Relaxed structures: CsSe3

In CsSe3, a fraction x of the Cs atoms was replaced by Rb. Every composition used one cell of 16 atoms with 4 of these sites, and the atoms and the lattice relaxed.

CsSe3 (P-1), relaxed in HSE06 (VASP):
{"group": "P-1", "cell": {"a": 5.02, "b": 10.168, "c": 12.01, "alpha": 86.59, "beta": 83.94, "gamma": 89.11}, "sites": [["Cs", "2i", 0.0418, 0.332, 0.4081], ["Cs", "2i", 0.1318, 0.6802, 0.1159], ["Se", "2i", 0.1537, 0.0129, 0.7143], ["Se", "2i", 0.3324, 0.963, 0.8847], ["Se", "2i", 0.3634, 0.2147, 0.1373], ["Se", "2i", 0.4088, 0.6003, 0.8211], ["Se", "2i", 0.4463, 0.3565, 0.6518], ["Se", "2i", 0.4675, 0.1386, 0.5979]]}

Cs3RbSe12 (P1), relaxed in PBEsol (VASP):
16
Lattice="0.4544 -0.0396 -4.6158 0.1771 9.7846 -0.1401 11.7436 -0.0016 0.0058" pbc="T T T"
Cs 7.478 6.481 -4.54
Cs 10.878 2.968 -4.08
Se 3.975 9.686 -4.112
Se 10.614 7.608 -3.204
Se 1.635 0.27 -3.036
Se 2.529 3.997 -2.79
Se 4.432 6.142 -2.585
Se 5.183 8.435 -2.525
Se 7.12 1.302 -2.194
Se 7.895 3.573 -2.176
Se 9.918 5.726 -1.978
Se 10.732 9.486 -1.711
Se 1.813 2.136 -1.532
Cs 1.52 6.77 -0.677
Se 8.39 0.075 -0.634
Rb 4.889 3.29 -0.227

Cs3RbSe12 (P1), relaxed in r2SCAN (VASP):
16
Lattice="0.475 -0.0292 -4.787 0.3496 10.0073 -0.1531 11.9468 0.2012 -0.0282" pbc="T T T"
Cs 7.78 6.726 -4.73
Cs 11.103 3.251 -4.281
Se 4.242 9.942 -4.224
Se 10.935 7.997 -3.278
Se 1.743 0.335 -3.164
Se 2.618 4.052 -2.904
Se 4.683 6.436 -2.72
Se 5.437 8.675 -2.647
Se 7.239 1.48 -2.289
Se 8.017 3.701 -2.266
Se 10.275 6.121 -2.071
Se 11.011 9.872 -1.801
Se 1.9 2.202 -1.681
Se 8.506 0.243 -0.738
Cs 1.695 6.932 -0.694
Rb 4.988 3.469 -0.259

CsRbSe6 (P1), relaxed in PBEsol (VASP) (doubtful: it relaxed to a cell whose proportions differ from the given one's by over 8%):
16
Lattice="0.4641 -0.0002 -4.5439 0.2118 9.7408 -0.2141 11.7281 0.0392 -0.0191" pbc="T T T"
Cs 7.518 6.504 -4.542
Rb 10.861 3.042 -4.057
Se 3.989 9.712 -4.132
Se 10.644 7.586 -3.24
Se 1.601 0.319 -2.999
Se 2.51 4.001 -2.825
Se 4.445 6.166 -2.61
Se 5.205 8.452 -2.553
Se 7.144 1.324 -2.187
Se 7.984 3.579 -2.217
Se 9.975 5.694 -2.001
Se 10.768 9.472 -1.758
Se 1.757 2.2 -1.502
Cs 1.538 6.757 -0.713
Se 8.401 0.134 -0.591
Rb 4.896 3.298 -0.289

CsRbSe6 (P1), relaxed in r2SCAN (VASP):
16
Lattice="0.4869 0.001 -4.7475 0.3837 9.9637 -0.2098 11.8689 0.2429 -0.0644" pbc="T T T"
Cs 7.782 6.743 -4.764
Rb 11.038 3.334 -4.283
Se 4.228 9.96 -4.269
Se 10.907 7.965 -3.316
Se 1.686 0.376 -3.168
Se 2.579 4.062 -2.949
Se 4.682 6.456 -2.756
Se 5.434 8.695 -2.694
Se 7.237 1.517 -2.277
Se 8.095 3.716 -2.309
Se 10.267 6.066 -2.124
Se 11.003 9.839 -1.84
Se 1.822 2.254 -1.691
Se 8.482 0.294 -0.702
Cs 1.706 6.906 -0.718
Rb 4.967 3.478 -0.312

CsRb3Se12 (P1), relaxed in PBEsol (VASP) (doubtful: it relaxed to a cell whose proportions differ from the given one's by over 8%):
16
Lattice="0.4879 0.0447 -4.4668 0.2498 9.7199 -0.2983 11.6871 0.0833 -0.0773" pbc="T T T"
Cs 7.541 6.553 -4.516
Se 4.005 9.726 -4.22
Rb 10.863 3.113 -4.08
Se 10.73 7.573 -3.324
Se 1.589 0.388 -2.991
Se 2.481 4.077 -2.845
Se 4.392 6.234 -2.615
Se 5.211 8.504 -2.606
Se 7.143 1.342 -2.212
Se 7.989 3.588 -2.243
Se 10.021 5.748 -2.011
Se 10.821 9.476 -1.847
Se 1.75 2.275 -1.5
Rb 1.581 6.726 -0.77
Se 8.402 0.137 -0.62
Rb 4.878 3.324 -0.338

CsRb3Se12 (P1), relaxed in r2SCAN (VASP):
16
Lattice="0.5136 0.0465 -4.6966 0.4248 9.9572 -0.2974 11.7569 0.2921 -0.1388" pbc="T T T"
Cs 7.765 6.813 -4.79
Rb 10.98 3.433 -4.359
Se 4.214 9.993 -4.401
Se 10.947 7.969 -3.4
Se 1.649 0.466 -3.196
Se 2.555 4.163 -2.974
Se 4.594 6.53 -2.795
Se 5.4 8.757 -2.791
Se 8.044 3.731 -2.36
Se 7.201 1.529 -2.315
Se 10.26 6.118 -2.162
Se 11.02 9.857 -1.933
Se 1.813 2.339 -1.719
Rb 1.742 6.857 -0.783
Se 8.448 0.309 -0.731
Rb 4.928 3.502 -0.355

RbSe3 (P-1), relaxed in PBEsol (VASP) (doubtful: it relaxed to a cell whose proportions differ from the given one's by over 8%):
{"group": "P-1", "cell": {"a": 4.469, "b": 9.764, "c": 11.498, "alpha": 88.06, "beta": 83.56, "gamma": 87.35}, "sites": [["Rb", "2i", 0.0397, 0.3386, 0.4088], ["Rb", "2i", 0.1236, 0.69, 0.1155], ["Se", "2i", 0.1164, 0.0077, 0.7111], ["Se", "2i", 0.3205, 0.2309, 0.1319], ["Se", "2i", 0.329, 0.9641, 0.891], ["Se", "2i", 0.3966, 0.5839, 0.8211], ["Se", "2i", 0.4611, 0.3634, 0.6529], ["Se", "2i", 0.47, 0.132, 0.5865]]}

RbSe3 (P-1), relaxed in r2SCAN (VASP):
{"group": "P-1", "cell": {"a": 4.697, "b": 10.016, "c": 11.535, "alpha": 86.04, "beta": 83.24, "gamma": 87.26}, "sites": [["Rb", "2i", 0.0327, 0.3408, 0.4058], ["Rb", "2i", 0.1191, 0.6841, 0.1176], ["Se", "2i", 0.1229, 0.0111, 0.7103], ["Se", "2i", 0.3202, 0.9602, 0.8883], ["Se", "2i", 0.3488, 0.2279, 0.1318], ["Se", "2i", 0.4016, 0.5895, 0.8239], ["Se", "2i", 0.4534, 0.3565, 0.6483], ["Se", "2i", 0.4573, 0.1368, 0.585]]}
